Relaxed structures: Cu2ZnSiS2Se2

Hydrostatic pressure was applied to Cu2ZnSiS2Se2. The atoms and the lattice relaxed at each pressure.

Cu2ZnSiS2Se2 (Fmm2), relaxed in HSE06 (VASP):
{"group": "Fmm2", "cell": {"a": 7.556, "b": 7.692, "c": 10.9}, "sites": [["Cu", "8b", 0.25, 0.25, 0.5], ["S", "8d", 0.2299, 0, 0.6151], ["Se", "8c", 0, 0.2355, 0.8593], ["Si", "4a", 0, 0, 0.7323], ["Zn", "4a", 0, 0, 0.2319]]}

Cu2ZnSiS2Se2 (Fmm2), relaxed in PBEsol (GPAW):
{"group": "Fmm2", "cell": {"a": 7.506, "b": 7.628, "c": 10.728}, "sites": [["Cu", "8b", 0.25, 0.25, 0.0007], ["S", "8d", 0.2338, 0, 0.6119], ["Se", "8c", 0, 0.2394, 0.8624], ["Si", "4a", 0, 0, 0.7325], ["Zn", "4a", 0, 0, 0.2304]]}

Cu2ZnSiS2Se2 (Fmm2), at 4 GPa, relaxed in HSE06 (VASP):
{"group": "Fmm2", "cell": {"a": 7.432, "b": 7.582, "c": 10.714}, "sites": [["Cu", "8b", 0.25, 0.25, 0.0003], ["S", "8d", 0.2312, 0, 0.6142], ["Se", "8c", 0, 0.2368, 0.8601], ["Si", "4a", 0, 0, 0.7326], ["Zn", "4a", 0, 0, 0.2312]]}

Cu2ZnSiS2Se2 (Fmm2), at 4 GPa, relaxed in PBEsol (GPAW):
{"group": "Fmm2", "cell": {"a": 7.387, "b": 7.527, "c": 10.57}, "sites": [["Cu", "8b", 0.25, 0.25, 0.0009], ["S", "8d", 0.2347, 0, 0.6115], ["Se", "8c", 0, 0.2405, 0.8627], ["Si", "4a", 0, 0, 0.7329], ["Zn", "4a", 0, 0, 0.2298]]}

Cu2ZnSiS2Se2 (Fmm2), at 4 GPa, relaxed in r2SCAN (VASP):
{"group": "Fmm2", "cell": {"a": 7.416, "b": 7.548, "c": 10.622}, "sites": [["Cu", "8b", 0.25, 0.25, 0.0009], ["S", "8d", 0.2328, 0, 0.6127], ["Se", "8c", 0, 0.2387, 0.8616], ["Si", "4a", 0, 0, 0.7326], ["Zn", "4a", 0, 0, 0.2301]]}

Cu2ZnSiS2Se2 (Fmm2), at 8 GPa, relaxed in HSE06 (VASP):
{"group": "Fmm2", "cell": {"a": 7.33, "b": 7.493, "c": 10.562}, "sites": [["Cu", "8b", 0.25, 0.25, 0.0006], ["S", "8d", 0.232, 0, 0.6135], ["Se", "8c", 0, 0.2379, 0.8606], ["Si", "4a", 0, 0, 0.733], ["Zn", "4a", 0, 0, 0.2305]]}

Cu2ZnSiS2Se2 (Fmm2), at 8 GPa, relaxed in PBEsol (GPAW):
{"group": "Fmm2", "cell": {"a": 7.289, "b": 7.446, "c": 10.439}, "sites": [["Cu", "8b", 0.25, 0.25, 0.0012], ["S", "8d", 0.2353, 0, 0.6112], ["Se", "8c", 0, 0.2415, 0.8628], ["Si", "4a", 0, 0, 0.7333], ["Zn", "4a", 0, 0, 0.2293]]}

Cu2ZnSiS2Se2 (Fmm2), at 12 GPa, relaxed in HSE06 (VASP):
{"group": "Fmm2", "cell": {"a": 7.24, "b": 7.418, "c": 10.43}, "sites": [["Cu", "8b", 0.25, 0.25, 0.001], ["S", "8d", 0.2328, 0, 0.6129], ["Se", "8c", 0, 0.2388, 0.861], ["Si", "4a", 0, 0, 0.7332], ["Zn", "4a", 0, 0, 0.2301]]}

Cu2ZnSiS2Se2 (Fmm2), at 12 GPa, relaxed in PBEsol (GPAW):
{"group": "Fmm2", "cell": {"a": 7.204, "b": 7.378, "c": 10.325}, "sites": [["Cu", "8b", 0.25, 0.25, 0.0015], ["S", "8d", 0.2358, 0, 0.6109], ["Se", "8c", 0, 0.2422, 0.8628], ["Si", "4a", 0, 0, 0.7336], ["Zn", "4a", 0, 0, 0.229]]}

Cu2ZnSiS2Se2 (Fmm2), at 12 GPa, relaxed in r2SCAN (VASP):
{"group": "Fmm2", "cell": {"a": 7.235, "b": 7.394, "c": 10.365}, "sites": [["Cu", "8b", 0.25, 0.25, 0.0014], ["S", "8d", 0.2342, 0, 0.6118], ["Se", "8c", 0, 0.2404, 0.8621], ["Si", "4a", 0, 0, 0.7331], ["Zn", "4a", 0, 0, 0.2294]]}
